Relaxed structures: YbMgSi

In YbMgSi, one Mg atom in 8 was replaced by Ag or Cd. All runs used one cell of 24 atoms, in which the atoms and the lattice relaxed.

YbMgSi (Pnma), relaxed in r2SCAN (doubtful):
{"group": "Pnma", "cell": {"a": 7.241, "b": 4.34, "c": 8.312}, "sites": [["Mg", "4c", 0.1452, 0.75, 0.5625], ["Si", "4c", 0.2372, 0.25, 0.3839], ["Yb", "4c", 0.0226, 0.75, 0.1815]]}

YbMgSi (Pnma), relaxed in PBEsol:
{"group": "Pnma", "cell": {"a": 7.129, "b": 4.299, "c": 8.284}, "sites": [["Mg", "4c", 0.1472, 0.25, 0.5621], ["Si", "4c", 0.2399, 0.75, 0.3819], ["Yb", "4c", 0.0239, 0.25, 0.1818]]}

Ag substituting for Mg in YbMgSi (Pnma), 1 in 8, relaxed in r2SCAN:
24
Lattice="-7.2487 4.3208 -0.0059 7.2487 4.3208 0.0059 -0.0073 -4.3208 -8.2528" pbc="T T T"
Ag -2.64 1.08 -7.771
Mg 4.689 1.08 -7.746
Si -5.409 1.08 -7.274
Si 1.938 1.08 -7.285
Yb -0.203 -1.023 -6.779
Yb -0.203 3.184 -6.779
Yb -3.767 3.19 -5.66
Yb 3.481 3.291 -5.655
Si -1.708 1.08 -5.099
Si 5.517 1.08 -5.091
Mg 1.076 1.08 -4.632
Mg 1.033 5.401 -4.639
Mg -1.05 -1.078 -3.609
Mg -1.05 3.239 -3.609
Si -5.519 3.241 -3.156
Si 1.729 3.24 -3.15
Yb -3.462 1.08 -2.622
Yb 3.804 1.08 -2.588
Yb 0.151 1.08 -1.481
Yb 0.141 5.401 -1.459
Si -1.907 3.24 -0.976
Si 5.342 3.241 -0.97
Mg 2.59 3.21 -0.499
Mg -4.659 3.271 -0.505

Ag substituting for Mg in YbMgSi (Pnma), 1 in 8, relaxed in PBEsol:
24
Lattice="-7.1376 4.2753 -0.007 7.1376 4.2753 0.007 -0.0084 -4.2753 -8.2217" pbc="T T T"
Ag -2.601 1.069 -7.743
Mg 4.63 1.069 -7.72
Si -5.327 1.069 -7.226
Si 1.896 1.069 -7.24
Yb -0.205 -1.015 -6.754
Yb -0.205 3.152 -6.754
Yb -3.723 3.169 -5.637
Yb 3.415 3.244 -5.63
Si -1.712 1.069 -5.128
Si 5.418 1.069 -5.089
Mg 1.063 1.069 -4.612
Mg 1.031 5.344 -4.613
Mg -1.05 -1.063 -3.604
Mg -1.05 3.201 -3.604
Si -5.419 3.209 -3.126
Si 1.718 3.203 -3.12
Yb -3.402 1.069 -2.617
Yb 3.751 1.069 -2.582
Yb 0.158 1.069 -1.469
Yb 0.156 5.344 -1.453
Si -1.862 3.222 -0.978
Si 5.276 3.191 -0.971
Mg -4.597 3.237 -0.499
Mg 2.54 3.176 -0.492

Cd substituting for Mg in YbMgSi (Pnma), 1 in 8, relaxed in r2SCAN (doubtful):
24
Lattice="-7.2373 4.3319 -0.0068 7.2373 4.3319 0.0068 -0.0085 -4.3319 -8.3165" pbc="T T T"
Cd -2.583 1.083 -7.801
Mg 4.665 1.083 -7.794
Si -5.388 1.083 -7.35
Si 1.907 1.083 -7.343
Yb -0.188 -1.053 -6.817
Yb -0.188 3.219 -6.817
Yb -3.781 3.225 -5.681
Yb 3.456 3.273 -5.674
Si -1.709 1.083 -5.097
Si 5.513 1.083 -5.132
Mg 1.059 1.083 -4.669
Mg 1.042 5.415 -4.675
Mg -1.045 -1.089 -3.641
Mg -1.045 3.255 -3.641
Si -5.516 3.249 -3.192
Si 1.721 3.249 -3.186
Yb -3.46 1.083 -2.649
Yb 3.786 1.083 -2.635
Yb 0.167 1.083 -1.504
Yb 0.154 5.415 -1.492
Si -1.898 3.227 -0.989
Si 5.339 3.271 -0.982
Mg 2.563 3.247 -0.516
Mg -4.675 3.251 -0.523

Cd substituting for Mg in YbMgSi (Pnma), 1 in 8, relaxed in PBEsol:
24
Lattice="-7.1271 4.2883 -0.0073 7.1271 4.2883 0.0073 -0.0089 -4.2883 -8.2845" pbc="T T T"
Cd -2.546 1.072 -7.777
Mg 4.608 1.072 -7.767
Si -5.32 1.072 -7.302
Si 1.864 1.072 -7.296
Yb -0.193 -1.042 -6.79
Yb -0.193 3.186 -6.79
Yb -3.733 3.197 -5.66
Yb 3.394 3.236 -5.653
Si -1.707 1.072 -5.112
Si 5.412 1.072 -5.129
Mg 1.039 5.36 -4.651
Mg 1.053 1.072 -4.649
Mg -1.043 -1.078 -3.633
Mg -1.043 3.222 -3.633
Si -5.414 3.218 -3.162
Si 1.713 3.215 -3.155
Yb -3.398 1.072 -2.639
Yb 3.738 1.072 -2.624
Yb 0.174 1.072 -1.497
Yb 0.164 5.36 -1.486
Si -1.85 3.203 -0.996
Si 5.277 3.23 -0.988
Mg -4.614 3.22 -0.516
Mg 2.513 3.213 -0.508
